Relaxed structures: Ga5P2As3

In Ga5P2As3, every Ga atom was replaced by Al or In. Each began in the structure of Ga5P2As3, and the atoms and the lattice relaxed within its symmetry.

Ga5P2As3 (Imm2), relaxed in r2SCAN (our DFT code):
{"group": "Imm2", "cell": {"a": 3.947, "b": 19.721, "c": 5.576}, "sites": [["As", "2b", 0, 0.5, 0.2495], ["As", "4d", 0, 0.3, 0.2498], ["Ga", "2a", 0, 0, 0.0071], ["Ga", "4d", 0, 0.1965, 0.0061], ["Ga", "4d", 0, 0.3999, 0.9902], ["P", "4d", 0, 0.0986, 0.2505]]}

Ga5P2As3 (Imm2), relaxed in OFR2 (VASP):
{"group": "Imm2", "cell": {"a": 3.927, "b": 19.626, "c": 5.552}, "sites": [["As", "2b", 0, 0.5, 0.7506], ["As", "4d", 0, 0.3, 0.7502], ["Ga", "2a", 0, 0, 0.9931], ["Ga", "4d", 0, 0.1965, 0.9937], ["Ga", "4d", 0, 0.3999, 0.0098], ["P", "4d", 0, 0.0986, 0.7494]]}

Al5P2As3 (Imm2), relaxed in PBEsol (our DFT code) (doubtful: two programs disagree under PBEsol):
{"group": "Imm2", "cell": {"a": 3.956, "b": 19.766, "c": 5.587}, "sites": [["Al", "2b", 0, 0.5, 0.9932], ["Al", "4d", 0, 0.1001, 0.0097], ["Al", "4d", 0, 0.3034, 0.9939], ["As", "2a", 0, 0, 0.7507], ["As", "4d", 0, 0.2, 0.7504], ["P", "4d", 0, 0.4015, 0.7491]]}

Al5P2As3 (Imm2), relaxed in OFR2 (VASP):
{"group": "Imm2", "cell": {"a": 3.949, "b": 19.733, "c": 5.58}, "sites": [["Al", "2b", 0, 0.5, 0.9933], ["Al", "4d", 0, 0.1001, 0.0094], ["Al", "4d", 0, 0.3034, 0.9941], ["As", "2a", 0, 0, 0.7507], ["As", "4d", 0, 0.2, 0.7504], ["P", "4d", 0, 0.4014, 0.7491]]}

In5P2As3 (Imm2), relaxed in r2SCAN (our DFT code):
{"group": "Imm2", "cell": {"a": 4.263, "b": 21.307, "c": 6.024}, "sites": [["As", "2a", 0, 0, 0.2492], ["As", "4d", 0, 0.2001, 0.2495], ["In", "2b", 0, 0.5, 0.006], ["In", "4d", 0, 0.1002, 0.9913], ["In", "4d", 0, 0.3032, 0.0055], ["P", "4d", 0, 0.4014, 0.251]]}

In5P2As3 (Imm2), relaxed in OFR2 (VASP):
{"group": "Imm2", "cell": {"a": 4.245, "b": 21.214, "c": 5.994}, "sites": [["As", "2a", 0, 0, 0.2491], ["As", "4d", 0, 0.2002, 0.2494], ["In", "2b", 0, 0.5, 0.0056], ["In", "4d", 0, 0.1002, 0.9916], ["In", "4d", 0, 0.3033, 0.0054], ["P", "4d", 0, 0.4014, 0.2512]]}

Al5P2As3 (Imm2), held on the lattice of Ga5P2As3, relaxed in r2SCAN (our DFT code):
{"group": "Imm2", "cell": {"a": 3.947, "b": 19.721, "c": 5.576}, "sites": [["Al", "2b", 0, 0.5, 0.9934], ["Al", "4d", 0, 0.1, 0.0093], ["Al", "4d", 0, 0.3031, 0.9941], ["As", "2a", 0, 0, 0.7506], ["As", "4d", 0, 0.1999, 0.7503], ["P", "4d", 0, 0.4013, 0.7493]]}

Al5P2As3 (Imm2), held on the lattice of Ga5P2As3, relaxed in PBEsol (our DFT code):
{"group": "Imm2", "cell": {"a": 3.941, "b": 19.686, "c": 5.565}, "sites": [["Al", "2a", 0, 0, 0.9933], ["Al", "4d", 0, 0.1966, 0.9939], ["Al", "4d", 0, 0.3999, 0.0097], ["As", "2b", 0, 0.5, 0.7507], ["As", "4d", 0, 0.3, 0.7504], ["P", "4d", 0, 0.0985, 0.749]]}

Al5P2As3 (Imm2), held on the lattice of Ga5P2As3, relaxed in OFR2 (VASP):
{"group": "Imm2", "cell": {"a": 3.925, "b": 19.617, "c": 5.549}, "sites": [["Al", "2b", 0, 0.5, 0.0068], ["Al", "4d", 0, 0.1001, 0.9906], ["Al", "4d", 0, 0.3035, 0.0059], ["As", "2a", 0, 0, 0.2493], ["As", "4d", 0, 0.2001, 0.2494], ["P", "4d", 0, 0.4015, 0.251]]}
